Relaxed structures: W2CrMoO12

In W2CrMoO12, every Mo atom was replaced by Te, Re or Os. Each began in the structure of W2CrMoO12, and the atoms and the lattice relaxed within its symmetry.

W2CrMoO12 (Imm2), unstable to distortion according to a learned potential, relaxed in PBE (CP2K) (doubtful: it relaxed to a cell whose proportions differ from the given one's by over 8%):
{"group": "Imm2", "cell": {"a": 7.324, "b": 7.351, "c": 8.735}, "sites": [["Cr", "2b", 0, 0.5, 0.5371], ["Mo", "2a", 0, 0, 0.4526], ["O", "2a", 0, 0, 0.2564], ["O", "2a", 0, 0, 0.763], ["O", "2b", 0, 0.5, 0.2529], ["O", "2b", 0, 0.5, 0.7176], ["O", "4c", 0.2395, 0.5, 0.4986], ["O", "4c", 0.2432, 0.5, 0.0012], ["O", "4d", 0, 0.2466, 0.0072], ["O", "4d", 0, 0.2497, 0.4948], ["W", "2a", 0, 0, 0.9591], ["W", "2b", 0, 0.5, 0.0578]]}

W2CrOsO12 (Imm2), relaxed in BLYP (SIESTA):
{"group": "Imm2", "cell": {"a": 7.531, "b": 7.563, "c": 7.823}, "sites": [["Cr", "2b", 0, 0.5, 0.5296], ["O", "2a", 0, 0, 0.2485], ["O", "2a", 0, 0, 0.741], ["O", "2b", 0, 0.5, 0.2597], ["O", "2b", 0, 0.5, 0.7413], ["O", "4c", 0.2443, 0.5, 0.5008], ["O", "4c", 0.2492, 0, 0.4974], ["O", "4d", 0, 0.247, 0.5003], ["O", "4d", 0, 0.2509, 0.9981], ["Os", "2a", 0, 0, 0.4801], ["W", "2a", 0, 0, 0.9736], ["W", "2b", 0, 0.5, 0.033]]}

W2CrOsO12 (Imm2), relaxed in PBE (CP2K):
{"group": "Imm2", "cell": {"a": 7.443, "b": 7.472, "c": 7.681}, "sites": [["Cr", "2b", 0, 0.5, 0.5281], ["O", "2a", 0, 0, 0.2489], ["O", "2a", 0, 0, 0.7409], ["O", "2b", 0, 0.5, 0.2583], ["O", "2b", 0, 0.5, 0.7427], ["O", "4c", 0.2462, 0.5, 0.5008], ["O", "4c", 0.2489, 0, 0.4976], ["O", "4d", 0, 0.2455, 0.5006], ["O", "4d", 0, 0.2512, 0.9977], ["Os", "2a", 0, 0, 0.4818], ["W", "2a", 0, 0, 0.9753], ["W", "2b", 0, 0.5, 0.0307]]}
